Relaxed structures: LaIn3

One point defect at a time was put into LaIn3: La vacancy; In-on-La antisite; H interstitial. The perfect cell has 32 atoms. Its lattice was held, and the atoms relaxed.

A neutral La vacancy in LaIn3 (Pm-3m), 32-atom cell, relaxed in PBE (Quantum ESPRESSO):
{"group": "Pm-3m", "cell": {"a": 9.587}, "sites": [["In", "12i", 0, 0.2409, 0.2409], ["In", "12j", 0.2493, 0.2493, 0.5], ["La", "1b", 0.5, 0.5, 0.5], ["La", "3c", 0, 0.5, 0.5], ["La", "3d", 0, 0, 0.5]]}

A neutral In-on-La antisite in LaIn3 (Pm-3m), 32-atom cell, relaxed in PBE (Quantum ESPRESSO):
{"group": "Pm-3m", "cell": {"a": 9.587}, "sites": [["In", "1a", 0, 0, 0], ["In", "12i", 0, 0.2467, 0.2467], ["In", "12j", 0.2498, 0.2498, 0.5], ["La", "1b", 0.5, 0.5, 0.5], ["La", "3c", 0, 0.5, 0.5], ["La", "3d", 0, 0, 0.5]]}

A neutral H interstitial in LaIn3 (Pm-3m), 32-atom cell, relaxed in PBE (Quantum ESPRESSO):
{"group": "Amm2", "cell": {"a": 9.587, "b": 13.558, "c": 13.558}, "sites": [["H", "2a", 0, 0, 0.4444], ["In", "4c", 0.248, 0, 0.2484], ["In", "4c", 0.2535, 0, 0.7484], ["In", "4d", 0, 0.1212, 0.8729], ["In", "4d", 0, 0.1253, 0.1229], ["In", "4d", 0, 0.1269, 0.6305], ["In", "4d", 0, 0.1383, 0.371], ["In", "4e", 0.5, 0.1233, 0.3752], ["In", "4e", 0.5, 0.1238, 0.1242], ["In", "4e", 0.5, 0.1244, 0.6218], ["In", "4e", 0.5, 0.1252, 0.8745], ["In", "8f", 0.2503, 0.2499, 0.9994], ["La", "4c", 0.24, 0, 0.4975], ["La", "4c", 0.2505, 0, 0.9989], ["La", "8f", 0.2524, 0.2496, 0.2493]]}
